Sr2FeSeO6 (Fm-3m)

Sr2FeSeO6 was modelled from Sr2FeSO6 (I4/m; itself made from Sr2CuTeO6 by substitution) by replacing S by Se.

Method
PBEsol: plane-wave DFT (VASP), gave the structure
PET-OMat-S: machine-learned potential, relaxed for itself

Computing times, on virtual CPUs of a shared server
Method | k-points | One run
PBEsol (VASP) | 8×8×8 | 2.3 min on 2 CPUs
PET-OMat-S | n/a | under 1 s on 1 CPU
One run is the wall time to compute the 10-atom cell from scratch, at fixed geometry with those k-points, plus any analysis of its bands, orbitals and charges, which differs between methods.

A machine-learned potential finds that this structure, once disturbed, distorts and gains at least 7 meV per atom. The density of states is a broadened average over interpolated bands, and can be 20% or more from the value at the Fermi level itself. PBEsol often misses the gap of magnetic compounds like this one. Bulk Sr2FeSeO6 was computed with parallel spins. At its relaxed geometry under PBEsol, one antiparallel start ends about 65 meV per magnetic atom higher, and no other order was tried.

Structure
The crystal is cubic (Fm-3m). Its primitive cell in fractional coordinates:
a, b, c = 5.506, 5.506, 5.506 Å; α, β, γ = 120°, 120°, 90°
O 0.2522 0.2522 0.5044
O 0.7478 0.2522 0
O 0.2522 0.7478 0
O 0.7478 0.7478 0.4956
O 0.7478 0.7478 0
O 0.2522 0.2522 0
Se 0.5 0.5 0
Fe 0 0 0
Sr 0.75 0.25 0.5
Sr 0.25 0.75 0.5

Properties
Property | Method and value
Formation energy (eV/atom) | PBEsol gives −1.894
Spin moment per atom (μB) | PBEsol gives 0.41
Volume per atom (Å³) | PBEsol gives 11.80, PET-OMat-S gives 12.18
Bulk modulus (GPa) | PET-OMat-S gives 126
Density of states at E_F (states/eV per atom) | PBEsol gives 0.10

It has no band gap in PBEsol, and the states at the Fermi level are mainly Fe d and O p.

Stability
At 0 K, PET-OMat-S finds it unstable, with imaginary vibration at the zone centre (down to 105i cm⁻¹).